Relaxed structures: Mn2PtNi5

In Mn2PtNi5, every Ni atom was replaced by Fe, Co or Pd. Each began in the structure of Mn2PtNi5, and the atoms and the lattice relaxed within its symmetry.

Mn2PtNi5 (P4/mmm), spin-polarized, relaxed in AM05 (VASP):
{"group": "P4/mmm", "cell": {"a": 3.585, "c": 7.101}, "sites": [["Mn", "1a", 0, 0, 0], ["Mn", "1b", 0, 0, 0.5], ["Ni", "1d", 0.5, 0.5, 0.5], ["Ni", "4i", 0, 0.5, 0.26], ["Pt", "1c", 0.5, 0.5, 0]]}

Mn2PtPd5 (P4/mmm), spin-polarized, relaxed in AM05 (VASP):
{"group": "P4/mmm", "cell": {"a": 3.846, "c": 7.698}, "sites": [["Mn", "1a", 0, 0, 0], ["Mn", "1b", 0, 0, 0.5], ["Pd", "1d", 0.5, 0.5, 0.5], ["Pd", "4i", 0, 0.5, 0.2498], ["Pt", "1c", 0.5, 0.5, 0]]}

Mn2PtPd5 (P4/mmm), held on the lattice of Mn2PtNi5, spin-polarized, relaxed in r2SCAN (VASP):
{"group": "P4/mmm", "cell": {"a": 3.636, "c": 7.201}, "sites": [["Mn", "1a", 0, 0, 0], ["Mn", "1b", 0, 0, 0.5], ["Pd", "1d", 0.5, 0.5, 0.5], ["Pd", "4i", 0, 0.5, 0.2518], ["Pt", "1c", 0.5, 0.5, 0]]}

Mn2PtPd5 (P4/mmm), held on the lattice of Mn2PtNi5, spin-polarized, relaxed in PBEsol (Quantum ESPRESSO):
{"group": "P4/mmm", "cell": {"a": 3.587, "c": 7.112}, "sites": [["Mn", "1a", 0, 0, 0], ["Mn", "1b", 0, 0, 0.5], ["Pd", "1d", 0.5, 0.5, 0.5], ["Pd", "4i", 0, 0.5, 0.2519], ["Pt", "1c", 0.5, 0.5, 0]]}

Mn2PtPd5 (P4/mmm), held on the lattice of Mn2PtNi5, spin-polarized, relaxed in AM05 (VASP):
{"group": "P4/mmm", "cell": {"a": 3.585, "c": 7.101}, "sites": [["Mn", "1a", 0, 0, 0], ["Mn", "1b", 0, 0, 0.5], ["Pd", "1d", 0.5, 0.5, 0.5], ["Pd", "4i", 0, 0.5, 0.252], ["Pt", "1c", 0.5, 0.5, 0]]}
